Relaxed structures: Pt3Al2

Films of Pt3Al2 were cut with (0001), (10-10) or (10-11) faces. Each has the bulk's composition, and bare surfaces. The in-plane lattice was held at the bulk's, and all atoms relaxed.

The (10-10) surface of Pt3Al2 (P63/mmc), 9.3 Å film, relaxed in r2SCAN:
40
Lattice="5.4046 0 0 0 13.0084 0 0 0 20.7763" pbc="T T F"
Pt 2.702 7.627 6.605
Pt 2.702 11.885 6.605
Al 0 3.252 6.802
Al 0 7.423 6.792
Al 0 12.09 6.792
Pt 1.325 1.243 7.237
Pt 4.08 1.243 7.237
Pt 1.325 5.262 7.237
Pt 4.08 5.262 7.237
Al 2.702 9.756 7.801
Al 2.702 3.252 7.898
Pt 1.365 7.86 8.946
Pt 4.04 7.86 8.946
Pt 1.365 11.652 8.946
Pt 4.04 11.652 8.946
Al 0 0.888 9.535
Pt 2.702 1.262 9.505
Pt 2.702 5.242 9.505
Al 0 5.616 9.535
Al 0 9.756 9.783
Al 2.702 3.252 10.993
Al 2.702 7.393 11.242
Al 2.702 12.12 11.242
Pt 0 7.766 11.272
Pt 0 11.747 11.272
Pt 1.338 1.356 11.831
Pt 4.067 1.356 11.831
Pt 1.338 5.148 11.831
Pt 4.067 5.148 11.831
Al 0 9.756 12.878
Al 0 3.252 12.975
Pt 1.377 7.747 13.539
Pt 4.027 7.747 13.539
Pt 1.377 11.766 13.539
Pt 4.027 11.766 13.539
Al 2.702 0.918 13.985
Al 2.702 5.586 13.985
Al 2.702 9.756 13.974
Pt 0 1.123 14.171
Pt 0 5.381 14.171

The (10-10) surface of Pt3Al2 (P63/mmc), 9.3 Å film, relaxed in PBEsol:
40
Lattice="5.3876 0 0 0 12.9569 0 0 0 20.7763" pbc="T T F"
Pt 2.694 7.584 6.615
Pt 2.694 11.851 6.615
Al 0 3.239 6.814
Al 0 7.419 6.774
Al 0 12.017 6.774
Pt 1.321 1.221 7.247
Pt 4.067 1.221 7.247
Pt 1.321 5.257 7.247
Pt 4.067 5.257 7.247
Al 2.694 9.718 7.82
Al 2.694 3.239 7.907
Pt 1.358 7.81 8.946
Pt 4.03 7.81 8.946
Pt 1.358 11.626 8.946
Pt 4.03 11.626 8.946
Al 0 0.913 9.542
Pt 2.694 1.239 9.51
Pt 2.694 5.239 9.51
Al 0 5.566 9.542
Al 0 9.718 9.779
Al 2.694 3.239 10.997
Al 2.694 7.391 11.234
Al 2.694 12.044 11.234
Pt 0 7.718 11.266
Pt 0 11.717 11.266
Pt 1.336 1.331 11.83
Pt 4.052 1.331 11.83
Pt 1.336 5.147 11.83
Pt 4.052 5.147 11.83
Al 0 9.718 12.87
Al 0 3.239 12.956
Pt 1.373 7.699 13.529
Pt 4.015 7.699 13.529
Pt 1.373 11.736 13.529
Pt 4.015 11.736 13.529
Al 2.694 0.94 14.002
Al 2.694 5.538 14.002
Al 2.694 9.718 13.963
Pt 0 1.106 14.161
Pt 0 5.372 14.161

The (10-11) surface of Pt3Al2 (P63/mmc), 8.8 Å film, relaxed in r2SCAN:
40
Lattice="5.4046 0 0 -2.7023 13.8248 0 0 0 21.1524" pbc="T T F"
Pt 2.702 8.378 6.668
Al 0 8.166 6.898
Al 2.702 10.815 7.213
Pt 0 1.571 7.268
Pt -1.388 12.919 7.391
Pt 1.388 12.919 7.391
Al 2.702 1.365 7.45
Al 0 4.112 8.017
Pt 1.321 6.238 7.988
Pt 4.084 6.238 7.988
Al 0 11.328 8.75
Pt -1.366 9.265 8.808
Pt 1.366 9.265 8.808
Al 2.702 4.627 9.342
Al 0 0.163 9.417
Pt 1.355 2.539 9.413
Pt 4.05 2.539 9.413
Pt 0 13.655 9.584
Al 0 7.334 10.042
Pt 2.702 6.959 10.163
Pt 0 10.039 10.989
Al 2.702 9.665 11.11
Pt 2.702 3.344 11.569
Pt 1.355 0.635 11.739
Pt 4.05 0.635 11.739
Al 0 3.01 11.735
Al 0 12.372 11.81
Pt -1.336 7.734 12.345
Pt 1.336 7.734 12.345
Al 2.702 5.671 12.403
Al 2.702 12.887 13.136
Pt -1.381 10.761 13.164
Pt 1.381 10.761 13.164
Al 2.702 1.809 13.702
Pt 1.314 4.079 13.762
Pt 4.09 4.079 13.762
Pt 0 1.603 13.884
Al 0 6.184 13.939
Al 2.702 8.833 14.255
Pt 0 8.62 14.485

The (10-11) surface of Pt3Al2 (P63/mmc), 8.8 Å film, relaxed in PBEsol:
40
Lattice="5.3876 0 0 -2.6938 13.7713 0 0 0 21.1524" pbc="T T F"
Pt 2.694 8.314 6.694
Al 0 8.142 6.884
Al 2.694 10.767 7.224
Pt 0 1.546 7.28
Al 2.694 1.367 7.432
Pt -1.382 12.876 7.397
Pt 1.382 12.876 7.397
Al 0 4.085 8.012
Pt 1.316 6.22 7.991
Pt 4.072 6.22 7.991
Pt -1.36 9.211 8.818
Pt 1.36 9.211 8.818
Al 0 11.282 8.763
Al 2.694 4.606 9.348
Al 0 0.136 9.441
Pt 1.351 2.506 9.417
Pt 4.037 2.506 9.417
Pt 0 13.618 9.585
Al 0 7.279 10.054
Pt 2.694 6.951 10.157
Pt 0 9.981 10.995
Al 2.694 9.654 11.098
Pt 2.694 3.315 11.568
Pt 1.351 0.655 11.735
Pt 4.037 0.655 11.735
Al 0 3.025 11.711
Al 0 12.327 11.804
Pt -1.334 7.722 12.334
Pt 1.334 7.722 12.334
Al 2.694 5.651 12.389
Al 2.694 12.848 13.141
Pt -1.378 10.713 13.162
Pt 1.378 10.713 13.162
Al 2.694 1.795 13.72
Pt 1.312 4.057 13.755
Pt 4.075 4.057 13.755
Pt 0 1.615 13.873
Al 0 6.166 13.928
Al 2.694 8.791 14.268
Pt 0 8.619 14.459
